Sc4TiTe3 (Pm-3m)

This crystal was derived from Sc4GeTe3 (Cmmm) by rearranging the Ge and Te atoms into a pattern of space group Immm, then replacing Ge by Ti.

Method
PBEsol: plane-wave DFT (VASP), gave the structure
HSE06: hybrid DFT (VASP), at the PBEsol geometry
r2SCAN+SOC: meta-GGA DFT (VASP), at the PBEsol geometry

Computing times, on virtual CPUs of a shared Intel Xeon server
Method | k-points | One run
PBEsol (VASP) | 6×6×6 | 6.2 min on 1 CPU
r2SCAN+SOC (VASP) | 6×6×6 | 14 min on 12 CPUs
HSE06 (VASP) | 6×6×6 | 60 min on 16 CPUs
One run is the wall time to compute the 8-atom cell from scratch, at fixed geometry with those k-points, plus any analysis of its bands, orbitals and charges, which differs between methods. HSE06 (VASP) takes its exact exchange from every second k-point along each axis.

A machine-learned potential finds that this structure, once disturbed, distorts and gains at least 213 meV per atom. HSE06 tends to make a metal's bands too wide and its moments too large, so a GGA is often nearer to measurement. The density of states is a broadened average over interpolated bands, and can be 20% or more from the value at the Fermi level itself. The spins were started parallel, and another order may lie lower.

Properties
Property | PBEsol | HSE06 | r2SCAN+SOC
Formation energy (eV/atom) | −0.489 | n/a | n/a
Spin moment per atom (μB) | 0.16 | 0.38 | 0.53
Volume per atom (Å³) | 24.16 | n/a | n/a
Density of states at E_F (states/eV per atom) | 1.34 | 0.63 | 1.04
Highest phonon at Γ (cm⁻¹) | 235 | n/a | n/a

It has no band gap in PBEsol, and the states at the Fermi level are mainly Sc d and Ti d. It has none in HSE06 either. With 8×8×8 k-points in place of 6×6×6, PBEsol converged to another spin state. PBEsol in the program GPAW has no result, as it didn't converge within the allowed steps.

Stability
At 0 K, PBEsol finds it unstable, with imaginary vibration at the zone centre (down to 130i cm⁻¹).

Structure
The crystal is cubic (Pm-3m). Its primitive cell in extended XYZ format, in Å:
8
Lattice="-5.7817 0 0 0 -5.7817 0 0 0 5.7817" pbc="T T T"
Sc -1.445 0 1.445
Sc -4.336 0 4.336
Sc -1.445 -2.891 4.336
Sc -4.336 -2.891 1.445
Ti -1.445 0 4.336
Te -4.336 0 1.445
Te -1.445 -2.891 1.445
Te -4.336 -2.891 4.336